Relaxed structures: CdSnF6

In CdSnF6, one Cd atom in 4 was replaced by Ga or In. All runs used one cell of 32 atoms, in which the atoms and the lattice relaxed.

Ga substituting for Cd in CdSnF6 (R-3), 1 in 4, relaxed in r2SCAN (VASP) (doubtful):
{"group": "R-3", "cell": {"a": 10.407, "c": 14.795}, "sites": [["Cd", "9d", 0, 0.5, 0.5], ["F", "18f", 0.0037, 0.1564, 0.0793], ["F", "18f", 0.0038, 0.6781, 0.733], ["F", "18f", 0.0174, 0.8359, 0.2517], ["F", "18f", 0.0323, 0.1654, 0.4237], ["Ga", "3b", 0, 0, 0.5], ["Sn", "3a", 0, 0, 0], ["Sn", "9e", 0, 0.5, 0]]}

Ga substituting for Cd in CdSnF6 (R-3), 1 in 4, relaxed in PBEsol (GPAW):
{"group": "R-3", "cell": {"a": 10.722, "c": 14.557}, "sites": [["Cd", "9d", 0, 0.5, 0.5], ["F", "18f", 0.0034, 0.6875, 0.7332], ["F", "18f", 0.0069, 0.8528, 0.9206], ["F", "18f", 0.0184, 0.8261, 0.2493], ["F", "18f", 0.0395, 0.1661, 0.4221], ["Ga", "3b", 0, 0, 0.5], ["Sn", "3a", 0, 0, 0], ["Sn", "9e", 0, 0.5, 0]]}

In substituting for Cd in CdSnF6 (R-3), 1 in 4, relaxed in r2SCAN (VASP) (doubtful):
{"group": "R-3", "cell": {"a": 10.497, "c": 14.999}, "sites": [["Cd", "9d", 0, 0.5, 0.5], ["F", "18f", 0.003, 0.8478, 0.9224], ["F", "18f", 0.0055, 0.3476, 0.9243], ["F", "18f", 0.0115, 0.8297, 0.2559], ["F", "18f", 0.0186, 0.173, 0.4154], ["In", "3b", 0, 0, 0.5], ["Sn", "3a", 0, 0, 0], ["Sn", "9e", 0, 0.5, 0]]}

In substituting for Cd in CdSnF6 (R-3), 1 in 4, relaxed in PBEsol (GPAW):
{"group": "R-3", "cell": {"a": 10.812, "c": 14.729}, "sites": [["Cd", "9d", 0, 0.5, 0.5], ["F", "18f", 0.009, 0.3185, 0.2566], ["F", "18f", 0.011, 0.82, 0.2552], ["F", "18f", 0.0126, 0.8569, 0.9218], ["F", "18f", 0.027, 0.1722, 0.4155], ["In", "3b", 0, 0, 0.5], ["Sn", "3a", 0, 0, 0], ["Sn", "9e", 0, 0.5, 0]]}
